Crystal record: Na2CdMnCl6 (R3)

The starting structure is a calculated one from the Alexandria database (agm004958335).

How was it computed?
PBEsol: plane-wave DFT (VASP), gave the structure
HSE06: hybrid DFT (VASP), at the PBEsol geometry

Computing times, on virtual CPUs of a shared Intel Xeon server
Method | k-points | One run
PBEsol (VASP) | 5×5×5 | not given
rMS-RPBEl (VASP) | 5×5×5 | not given
r2SCAN (GPAW) | 5×5×5 | 9.7 min on 8 CPUs
HSE06 (VASP) | 3×3×3 | not given
DD-r2SCANH (VASP) | 3×3×3 | not given
PBEsol+DMFT (w2dynamics) | 6×6×6 | not given
One run is the wall time to compute the 10-atom cell from scratch, at fixed geometry with those k-points, plus any analysis of its bands, orbitals and charges, which differs between methods. One run of DD-r2SCANH (VASP) leaves out the run for its permittivity. DMFT's k-points and times are for primitive cells, which can have fewer atoms, and one run covers its bands and all the iterations of its loop.

The formation energy's elemental references include antiferromagnetic fcc Mn. The spins were started parallel, and another order may lie lower.

Where are the atoms?
The crystal is trigonal (R3). Its primitive cell in JSON:
{"lattice_angstrom": [[3.3729, 1.9473, 5.8672], [-3.3729, 1.9473, 5.8672], [0.0, -3.8946, 5.8672]], "species": ["Na", "Na", "Cl", "Cl", "Cl", "Cl", "Cl", "Cl", "Mn", "Cd"], "fractional": [[0.0011, 0.0011, 0.0011], [0.5034, 0.5034, 0.5034], [0.9397, 0.5585, 0.174], [0.5585, 0.174, 0.9397], [0.174, 0.9397, 0.5585], [0.0746, 0.4241, 0.6627], [0.4241, 0.6627, 0.0746], [0.6627, 0.0746, 0.4241], [0.2972, 0.2972, 0.2972], [0.7958, 0.7958, 0.7958]]}

What is known of its stability?
At 0 K, the machine-learned potential PET-OMat-S finds no imaginary vibration in a supercell of 80 atoms.

What does the calculation predict?
Band gap (eV): PBEsol gives 1.81, HSE06 gives 3.99
Formation energy (eV/atom): PBEsol gives −1.373
Spin moment per atom (μB): PBEsol gives 0.50, HSE06 gives 0.50
Volume per atom (Å³): PBEsol gives 23.12

In PBEsol the valence edge is mainly Mn d and Cl p; the conduction edge is mainly Mn d. The hybrid DD-r2SCANH in the program VASP disagrees on the band gap, giving 5.51 eV. rMS-RPBEl in the program VASP disagrees on the volume per atom, giving 25.40 Å³. Dynamical mean-field theory (PBEsol+DMFT in w2dynamics; U = 6.8 eV and J = 0.76 eV on Mn d; a static U of 4 eV on Cl p) describes the paramagnet at 600 K. Such results depend on U and J, and a gap is typically 0.6 eV off. The paramagnet is an insulator, whose states are 47% Mn d just below the gap and 1% just above. It has a gap of about 3.6 eV and unscreened d moments of up to 4.9 μB.